Relaxed structures: CsMnCrF6

One point defect at a time was put into CsMnCrF6: Cr interstitial; Mn interstitial; Li interstitial. The perfect cell has 27 atoms. Its lattice was held, and the atoms relaxed.

CsMnCrF6 (P312), spin-polarized, relaxed in r2SCAN (VASP):
{"group": "P312", "cell": {"a": 5.45, "c": 6.441}, "sites": [["Cr", "1f", "2/3", "1/3", 0.5], ["Cs", "1a", 0, 0, 0], ["F", "6l", 0.3926, 0.0269, 0.3316], ["Mn", "1d", "1/3", "2/3", 0.5]]}

CsMnCrF6 (P312), spin-polarized, relaxed in PBEsol (VASP):
{"group": "P312", "cell": {"a": 5.443, "c": 6.35}, "sites": [["Cr", "1f", "2/3", "1/3", 0.5], ["Cs", "1a", 0, 0, 0], ["F", "6l", 0.393, 0.0264, 0.3298], ["Mn", "1d", "1/3", "2/3", 0.5]]}

A neutral Cr interstitial in CsMnCrF6 (P312), 27-atom cell, spin-polarized, relaxed in r2SCAN (VASP):
28
Lattice="5.4503 0 6.4411 -2.7251 4.7201 6.4411 -2.7251 -4.7201 6.4411" pbc="T T T"
F -1.596 2.606 4.753
Cs 4.647 -0.032 6.331
Cs -0.111 0.033 6.413
F 1.344 -2.899 8.118
F -0.989 -4.334 8.166
F 2.157 0.35 8.419
F -1.415 1.652 8.559
F -0.94 -1.634 8.754
Mn 2.54 -1.486 9.333
Cr -0.046 -3.178 9.43
F -3.649 0.057 9.425
Mn -0.03 2.919 9.372
Cr 2.904 1.598 9.78
Mn -2.623 -1.62 10.026
Cr -2.729 1.662 10.071
F 1.041 -2.158 10.62
F -1.451 -3.27 10.697
F 1.144 1.81 10.651
F -1.577 3.093 10.746
F 3.201 -0.36 10.872
F -1.609 -0.363 11.4
F -3.555 1.431 11.907
Cs 1.019 -0.048 13.038
Cr -2.639 0.055 12.977
F -1.835 -1.417 13.975
F 1.432 2.645 14.83
F 1.755 -2.81 15.096
F -1.922 -0.04 16.517

A neutral Cr interstitial in CsMnCrF6 (P312), 27-atom cell, spin-polarized, relaxed in PBEsol (VASP):
28
Lattice="5.4428 0 6.3498 -2.7214 4.7136 6.3498 -2.7214 -4.7136 6.3498" pbc="T T T"
F -1.634 2.626 4.657
Cs -0.111 0.035 6.331
Cs 4.679 -0.043 6.266
F -0.985 -4.315 8.046
F 1.355 -2.889 8.016
F 2.149 0.33 8.296
F -1.404 1.708 8.415
F -0.948 -1.635 8.617
Mn 2.567 -1.489 9.227
F -3.573 0.056 9.22
Cr -0.039 -3.159 9.307
Mn -0.017 2.937 9.271
Cr 2.877 1.594 9.625
Mn -2.633 -1.636 9.874
Cr -2.691 1.643 9.911
F 1.044 -2.138 10.489
F 1.139 1.793 10.51
F -1.455 -3.255 10.561
F -1.58 3.068 10.622
F 3.187 -0.353 10.758
F -1.603 -0.388 11.242
F -3.552 1.389 11.7
Cr -2.64 0.047 12.789
Cs 0.967 -0.044 12.834
F -1.825 -1.391 13.794
F 1.409 2.638 14.579
F 1.728 -2.833 14.87
F -1.933 -0.026 16.329

A neutral Mn interstitial in CsMnCrF6 (P312), 27-atom cell, spin-polarized, relaxed in r2SCAN (VASP):
28
Lattice="5.4503 0 6.4411 -2.7251 4.7201 6.4411 -2.7251 -4.7201 6.4411" pbc="T T T"
Mn 0.112 -0.022 3.262
F -1.418 -0.187 4.592
Cs 5.157 -0.002 6.129
Cs 0.703 0.092 6.755
F 1.691 2.709 8.116
F -0.946 -1.697 8.383
F -3.392 0.25 8.424
F -1.113 1.732 8.408
F -1.064 4.597 8.382
F 1.761 -2.71 8.611
F 4.438 1.471 8.71
F -3.572 3.042 8.695
F 1.971 0.031 9.259
Mn 0.176 3.143 9.337
Mn -2.693 -1.449 9.418
Cr 0.057 -2.95 9.543
Cr -2.622 1.57 9.554
Cr 2.788 1.687 9.902
Mn 2.753 -1.646 10.153
F 0.581 -4.618 10.463
F -1.823 0.138 10.504
F -1.694 -3.037 10.558
F -4.33 -1.552 10.634
F -1.718 2.941 10.613
F -4.099 1.568 10.752
F 1.176 2.146 10.917
F 1.257 -2.078 11.396
Cs -0.053 0.154 12.824

A neutral Mn interstitial in CsMnCrF6 (P312), 27-atom cell, spin-polarized, relaxed in PBEsol (VASP):
28
Lattice="5.4428 0 6.3498 -2.7214 4.7136 6.3498 -2.7214 -4.7136 6.3498" pbc="T T T"
Mn 0.09 -0.032 3.209
F -1.416 -0.199 4.545
Cs 5.148 0.007 6.029
Cs 0.651 0.101 6.666
F 1.646 2.718 7.934
F -1.092 4.573 8.242
F -0.925 -1.674 8.303
F -3.373 0.236 8.319
F -1.105 1.708 8.313
F 1.734 -2.703 8.473
F -3.562 3.019 8.544
F 4.439 1.491 8.567
F 2.021 0.046 9.076
Mn 0.171 3.137 9.179
Mn -2.668 -1.441 9.323
Cr 0.053 -2.97 9.4
Cr -2.624 1.57 9.442
Cr 2.797 1.7 9.727
Mn 2.73 -1.633 10.01
F 0.611 -4.616 10.287
F -1.671 -3.062 10.426
F -1.848 0.149 10.423
F -4.326 -1.561 10.492
F -1.722 2.941 10.491
F -4.121 1.584 10.609
F 1.195 2.124 10.736
F 1.274 -2.055 11.27
Cs -0.013 0.16 12.654

A neutral Li interstitial in CsMnCrF6 (P312), 27-atom cell, spin-polarized, relaxed in r2SCAN (VASP):
{"group": "R32", "cell": {"a": 9.44, "c": 19.323}, "sites": [["Cr", "9d", 0, 0.6735, 0], ["Cs", "3b", 0, 0, 0.5], ["Cs", "6c", 0, 0, 0.1759], ["F", "18f", 0.0777, 0.5536, 0.0588], ["F", "18f", 0.0804, 0.5498, 0.3876], ["F", "18f", 0.106, 0.8854, 0.0526], ["Li", "3a", 0, 0, 0], ["Mn", "9d", 0, 0.3412, 0]]}

A neutral Li interstitial in CsMnCrF6 (P312), 27-atom cell, spin-polarized, relaxed in PBEsol (VASP):
{"group": "R32", "cell": {"a": 9.427, "c": 19.049}, "sites": [["Cr", "9e", 0, 0.6736, 0.5], ["Cs", "3a", 0, 0, 0], ["Cs", "6c", 0, 0, 0.3235], ["F", "18f", 0.0768, 0.5528, 0.5594], ["F", "18f", 0.0798, 0.5494, 0.888], ["F", "18f", 0.1062, 0.8847, 0.5534], ["Li", "3b", 0, 0, 0.5], ["Mn", "9e", 0, 0.3413, 0.5]]}
